Relaxed structures: Pt4AgTiCu4

Biaxial strain was applied to Pt4AgTiCu4 in the (100) plane. Positive strain is tensile. Indices refer to the conventional cell of the ordered crystal (Pmmm). The atoms and the rest of the lattice relaxed, so that the only stress is the imposed one.

Pt4AgTiCu4 (Pmmm), relaxed in r2SCAN+SOC (our DFT code):
{"group": "Pmmm", "cell": {"a": 2.817, "b": 3.573, "c": 13.89}, "sites": [["Ag", "1c", 0, 0, 0.5], ["Cu", "2t", 0.5, 0.5, 0.2044], ["Cu", "2t", 0.5, 0.5, 0.3943], ["Pt", "2q", 0, 0, 0.1024], ["Pt", "2q", 0, 0, 0.2995], ["Ti", "1f", 0.5, 0.5, 0]]}

Pt4AgTiCu4 (Pmmm), relaxed in TM (VASP):
{"group": "Pmmm", "cell": {"a": 2.797, "b": 3.568, "c": 13.822}, "sites": [["Ag", "1c", 0, 0, 0.5], ["Cu", "2t", 0.5, 0.5, 0.204], ["Cu", "2t", 0.5, 0.5, 0.3946], ["Pt", "2q", 0, 0, 0.1028], ["Pt", "2q", 0, 0, 0.2995], ["Ti", "1f", 0.5, 0.5, 0]]}

Pt4AgTiCu4 (Pmmm), relaxed in optB88-vdW (CP2K):
{"group": "Pmmm", "cell": {"a": 2.847, "b": 3.64, "c": 14.08}, "sites": [["Ag", "1c", 0, 0, 0.5], ["Cu", "2t", 0.5, 0.5, 0.2031], ["Cu", "2t", 0.5, 0.5, 0.3938], ["Pt", "2q", 0, 0, 0.1012], ["Pt", "2q", 0, 0, 0.2986], ["Ti", "1f", 0.5, 0.5, 0]]}

Pt4AgTiCu4 (Pmmm), -1.5% biaxial strain in the (100) plane, relaxed in r2SCAN (our DFT code):
{"group": "Pmmm", "cell": {"a": 2.88, "b": 3.514, "c": 13.7}, "sites": [["Ag", "1c", 0, 0, 0.5], ["Cu", "2t", 0.5, 0.5, 0.2047], ["Cu", "2t", 0.5, 0.5, 0.3956], ["Pt", "2q", 0, 0, 0.1021], ["Pt", "2q", 0, 0, 0.3], ["Ti", "1f", 0.5, 0.5, 0]]}

Pt4AgTiCu4 (Pmmm), -1.5% biaxial strain in the (100) plane, relaxed in PBEsol (our DFT code):
{"group": "Pmmm", "cell": {"a": 2.837, "b": 3.527, "c": 13.571}, "sites": [["Ag", "1c", 0, 0, 0.5], ["Cu", "2t", 0.5, 0.5, 0.2047], ["Cu", "2t", 0.5, 0.5, 0.3967], ["Pt", "2q", 0, 0, 0.1025], ["Pt", "2q", 0, 0, 0.3003], ["Ti", "1f", 0.5, 0.5, 0]]}

Pt4AgTiCu4 (Pmmm), -1.5% biaxial strain in the (100) plane, relaxed in HSE06 (our DFT code):
{"group": "Pmmm", "cell": {"a": 2.944, "b": 3.454, "c": 13.8}, "sites": [["Ag", "1c", 0, 0, 0.5], ["Cu", "2t", 0.5, 0.5, 0.2035], ["Cu", "2t", 0.5, 0.5, 0.3941], ["Pt", "2q", 0, 0, 0.1005], ["Pt", "2q", 0, 0, 0.2984], ["Ti", "1f", 0.5, 0.5, 0]]}

Pt4AgTiCu4 (Pmmm), -3% biaxial strain in the (100) plane, relaxed in r2SCAN (our DFT code):
{"group": "Pmmm", "cell": {"a": 2.951, "b": 3.461, "c": 13.491}, "sites": [["Ag", "1c", 0, 0, 0.5], ["Cu", "2t", 0.5, 0.5, 0.205], ["Cu", "2t", 0.5, 0.5, 0.3962], ["Pt", "2q", 0, 0, 0.1019], ["Pt", "2q", 0, 0, 0.3002], ["Ti", "1f", 0.5, 0.5, 0]]}

Pt4AgTiCu4 (Pmmm), -3% biaxial strain in the (100) plane, relaxed in PBEsol (our DFT code):
{"group": "Pmmm", "cell": {"a": 2.905, "b": 3.473, "c": 13.364}, "sites": [["Ag", "1c", 0, 0, 0.5], ["Cu", "2t", 0.5, 0.5, 0.2049], ["Cu", "2t", 0.5, 0.5, 0.3973], ["Pt", "2q", 0, 0, 0.1022], ["Pt", "2q", 0, 0, 0.3005], ["Ti", "1f", 0.5, 0.5, 0]]}

Pt4AgTiCu4 (Pmmm), -3% biaxial strain in the (100) plane, relaxed in HSE06 (our DFT code):
{"group": "Pmmm", "cell": {"a": 3.013, "b": 3.401, "c": 13.59}, "sites": [["Ag", "1c", 0, 0, 0.5], ["Cu", "2t", 0.5, 0.5, 0.2041], ["Cu", "2t", 0.5, 0.5, 0.395], ["Pt", "2q", 0, 0, 0.1007], ["Pt", "2q", 0, 0, 0.2989], ["Ti", "1f", 0.5, 0.5, 0]]}

Pt4AgTiCu4 (Pmmm), -4.5% biaxial strain in the (100) plane, relaxed in r2SCAN (our DFT code):
{"group": "Pmmm", "cell": {"a": 3.03, "b": 3.407, "c": 13.282}, "sites": [["Ag", "1c", 0, 0, 0.5], ["Cu", "2t", 0.5, 0.5, 0.2054], ["Cu", "2t", 0.5, 0.5, 0.397], ["Pt", "2q", 0, 0, 0.102], ["Pt", "2q", 0, 0, 0.3003], ["Ti", "1f", 0.5, 0.5, 0]]}

Pt4AgTiCu4 (Pmmm), -4.5% biaxial strain in the (100) plane, relaxed in PBEsol (our DFT code):
{"group": "Pmmm", "cell": {"a": 2.982, "b": 3.42, "c": 13.157}, "sites": [["Ag", "1c", 0, 0, 0.5], ["Cu", "2t", 0.5, 0.5, 0.2052], ["Cu", "2t", 0.5, 0.5, 0.3978], ["Pt", "2q", 0, 0, 0.1021], ["Pt", "2q", 0, 0, 0.3007], ["Ti", "1f", 0.5, 0.5, 0]]}

Pt4AgTiCu4 (Pmmm), -4.5% biaxial strain in the (100) plane, relaxed in r2SCAN+SOC (our DFT code):
{"group": "Pmmm", "cell": {"a": 3.022, "b": 3.412, "c": 13.265}, "sites": [["Ag", "1c", 0, 0, 0.5], ["Cu", "2t", 0.5, 0.5, 0.2053], ["Cu", "2t", 0.5, 0.5, 0.3969], ["Pt", "2q", 0, 0, 0.1022], ["Pt", "2q", 0, 0, 0.3003], ["Ti", "1f", 0.5, 0.5, 0]]}

Pt4AgTiCu4 (Pmmm), -4.5% biaxial strain in the (100) plane, relaxed in TM (VASP):
{"group": "Pmmm", "cell": {"a": 2.989, "b": 3.406, "c": 13.196}, "sites": [["Ag", "1c", 0, 0, 0.5], ["Cu", "2t", 0.5, 0.5, 0.2055], ["Cu", "2t", 0.5, 0.5, 0.3981], ["Pt", "2q", 0, 0, 0.1024], ["Pt", "2q", 0, 0, 0.3008], ["Ti", "1f", 0.5, 0.5, 0]]}

Pt4AgTiCu4 (Pmmm), -4.5% biaxial strain in the (100) plane, relaxed in HSE06 (our DFT code):
{"group": "Pmmm", "cell": {"a": 3.089, "b": 3.348, "c": 13.38}, "sites": [["Ag", "1c", 0, 0, 0.5], ["Cu", "2t", 0.5, 0.5, 0.2045], ["Cu", "2t", 0.5, 0.5, 0.396], ["Pt", "2q", 0, 0, 0.101], ["Pt", "2q", 0, 0, 0.2992], ["Ti", "1f", 0.5, 0.5, 0]]}

Pt4AgTiCu4 (Pmmm), -4.5% biaxial strain in the (100) plane, relaxed in optB88-vdW (CP2K):
{"group": "Pmmm", "cell": {"a": 3.059, "b": 3.475, "c": 13.447}, "sites": [["Ag", "1c", 0, 0, 0.5], ["Cu", "2t", 0.5, 0.5, 0.204], ["Cu", "2t", 0.5, 0.5, 0.3963], ["Pt", "2q", 0, 0, 0.1009], ["Pt", "2q", 0, 0, 0.2996], ["Ti", "1f", 0.5, 0.5, 0]]}

Pt4AgTiCu4 (Pmmm), -4.5% biaxial strain in the (100) plane, other dimensions held, relaxed in r2SCAN (our DFT code):
{"group": "Pmmm", "cell": {"a": 2.822, "b": 3.407, "c": 13.282}, "sites": [["Ag", "1c", 0, 0, 0.5], ["Cu", "2t", 0.5, 0.5, 0.2054], ["Cu", "2t", 0.5, 0.5, 0.399], ["Pt", "2q", 0, 0, 0.103], ["Pt", "2q", 0, 0, 0.3015], ["Ti", "1f", 0.5, 0.5, 0]]}

Pt4AgTiCu4 (Pmmm), -4.5% biaxial strain in the (100) plane, other dimensions held, relaxed in PBEsol (our DFT code):
{"group": "Pmmm", "cell": {"a": 2.786, "b": 3.42, "c": 13.157}, "sites": [["Ag", "1c", 0, 0, 0.5], ["Cu", "2t", 0.5, 0.5, 0.2053], ["Cu", "2t", 0.5, 0.5, 0.3995], ["Pt", "2q", 0, 0, 0.1031], ["Pt", "2q", 0, 0, 0.3016], ["Ti", "1f", 0.5, 0.5, 0]]}

Pt4AgTiCu4 (Pmmm), -4.5% biaxial strain in the (100) plane, other dimensions held, relaxed in HSE06 (our DFT code):
{"group": "Pmmm", "cell": {"a": 2.879, "b": 3.348, "c": 13.38}, "sites": [["Ag", "1c", 0, 0, 0.5], ["Cu", "2t", 0.5, 0.5, 0.2047], ["Cu", "2t", 0.5, 0.5, 0.3981], ["Pt", "2q", 0, 0, 0.1018], ["Pt", "2q", 0, 0, 0.3005], ["Ti", "1f", 0.5, 0.5, 0]]}
